Relaxed structures: Nb3Rh

A uniaxial stress strained Nb3Rh along [110]. Positive strain is tensile. The atoms and the rest of the lattice relaxed, so that the only stress is the imposed one.

Nb3Rh (Pm-3n), relaxed in PBE (VASP):
{"group": "Pm-3n", "cell": {"a": 5.16}, "sites": [["Nb", "6c", 0, 0.5, 0.25], ["Rh", "2a", 0, 0, 0]]}

Nb3Rh (Pm-3n), -1.5% uniaxial strain along [110], relaxed in PBE (VASP):
{"group": "Cccm", "cell": {"a": 7.188, "b": 7.356, "c": 5.172}, "sites": [["Nb", "4b", 0, 0.5, 0.25], ["Nb", "8l", 0.1247, 0.1253, 0.5], ["Rh", "4e", 0.25, 0.25, 0]]}

Nb3Rh (Pm-3n), +1.5% uniaxial strain along [110], relaxed in PBE (VASP):
{"group": "Cccm", "cell": {"a": 7.241, "b": 7.407, "c": 5.149}, "sites": [["Nb", "4b", 0, 0.5, 0.25], ["Nb", "8l", 0.1247, 0.1252, 0.5], ["Rh", "4e", 0.25, 0.25, 0]]}

Nb3Rh (Pm-3n), +3% uniaxial strain along [110], relaxed in PBE (VASP):
{"group": "Cccm", "cell": {"a": 7.187, "b": 7.516, "c": 5.138}, "sites": [["Nb", "4b", 0, 0.5, 0.25], ["Nb", "8l", 0.1244, 0.1254, 0.5], ["Rh", "4e", 0.25, 0.25, 0]]}

Nb3Rh (Pm-3n), +3% uniaxial strain along [110], other dimensions held, relaxed in PBE (VASP):
{"group": "Cccm", "cell": {"a": 7.297, "b": 7.516, "c": 5.16}, "sites": [["Nb", "4b", 0, 0.5, 0.25], ["Nb", "8l", 0.1245, 0.1253, 0.5], ["Rh", "4e", 0.25, 0.25, 0]]}
